Trigonal Ni2InVO6 from first principles

The starting structure is that of InSbNi2O6 (R3), with Sb replaced by V.

VASP relaxed the atoms and the lattice in PBE+U, with PBE PAW potentials (O, V_pv, Ni_pv, In_d), a 520 eV cutoff, Gaussian smearing of 0.05 eV, U = 3.25 eV on V d, U = 6.2 eV on Ni d and 5×5×5 k-points along the computed cell's own vectors. r2SCAN was run once at that geometry, with no U, from the same starting spins. The spins are collinear and spin–orbit coupling is left out, so no moment has an orbital part. An atom's moment is the part within a sphere round it, so the atoms' moments needn't add up to the cell's. In a test, such moments on V to Ni lay typically 0.2 to 0.4 μB from measured ordered moments. In a test, a search of spin orders like the one below ended with antiparallel spins for three in four known antiferromagnets, and with parallel ones for seven in eight ferromagnets.

Computing times, on virtual CPUs of a shared server
Method | k-points | Work | Runs | Total CPU time
PBE+U (VASP) | 5×5×5 | 1 cell of 10 atoms, relaxed | 14 | 3.6 h
r2SCAN (VASP) | 5×5×5 | 1 cell of 10 atoms, fixed geometry | 1 | 10 min
A total includes any relaxation, mostly from another method's geometry, and further runs for band edges, spin states, other properties or references, whose cells and meshes can differ.

The PBE+U formation energy is against the pure elements, each relaxed by the same method but with no U on V or Ni. It includes the fitted corrections of Wang et al. (2021) that the Materials Project uses: −0.687 eV for each O, −1.700 eV for each V and −2.541 eV for each Ni. In a test on known compounds, such values lay typically 0.05 eV per atom from measured enthalpies, and over 0.18 in one case of ten. It doesn't show whether the crystal is stable against other compounds.

The crystal is trigonal (R3). Its 10-atom cell in extended XYZ format, in Å:
10
Lattice="2.5951 1.4983 4.6604 -2.5951 1.4983 4.6604 0 -2.9965 4.6604" pbc="T T T"
O -0.965 1.596 8.034
O -0.9 -1.633 8.034
O 1.865 0.037 8.034
O 0.682 -1.315 5.592
O 0.798 1.248 5.592
O -1.48 0.067 5.592
V 0 0 4.184
Ni 0 0 0.076
Ni 0 0 7.04
In 0 0 11.065

Spin moments in μB, in the same order of atoms:
PBE+U: 0.01 0.01 0.01 0.00 0.00 0.00 −0.04 1.76 −1.75 0.00
r2SCAN: 0.01 0.01 0.01 0.00 0.00 0.00 −0.05 1.61 −1.59 0.00

Net spin moment of the 10-atom cell: PBE+U gives 0.00 μB, r2SCAN gives 0.00 μB
Formation energy: PBE+U gives −1.771 eV/atom
Volume: PBE+U gives 10.87 Å³ per atom

In PBE+U the state given has antiparallel spins that cancel, and a gap at the computed k-points. Its spins started with sizes of 1 μB on Ni. The crystal was first relaxed from a start with parallel spins, and two other patterns of signs were then tried at that geometry. The lower lay 11 meV per atom of Ni below the first state, so it was relaxed in its turn and is the one given. The first had parallel spins, with a net moment of 4.00 μB for this cell. An order that wasn't tried may lie lower. The relaxation kept the symmetry of the atoms and their starting spins. Any distortions of under 0.02 Å were then averaged out.